Relaxed structures: Pt

The crystal structure of Pt was changed from hcp to fcc or bcc. The composition was held, and the atoms and the lattice relaxed within each structure's symmetry.

Pt (P63/mmc), relaxed in optB88-vdW (VASP):
{"group": "P6_3/mmc", "cell": {"a": 2.766, "c": 4.79}, "sites": [["Pt", "2c", "1/3", "2/3", 0.25]]}

Pt (P63/mmc), relaxed in rSCAN (VASP):
{"group": "P6_3/mmc", "cell": {"a": 2.738, "c": 4.76}, "sites": [["Pt", "2c", "1/3", "2/3", 0.25]]}

Pt (Fm-3m), relaxed in optB88-vdW (VASP):
{"group": "Fm-3m", "cell": {"a": 3.979}, "sites": [["Pt", "4a", 0, 0, 0]]}

Pt (Im-3m), unstable to distortion according to a learned potential, relaxed in optB88-vdW (VASP):
{"group": "Im-3m", "cell": {"a": 3.171}, "sites": [["Pt", "2a", 0, 0, 0]]}

Pt (Im-3m), unstable to distortion according to a learned potential, relaxed in rSCAN (VASP):
{"group": "Im-3m", "cell": {"a": 3.142}, "sites": [["Pt", "2a", 0, 0, 0]]}
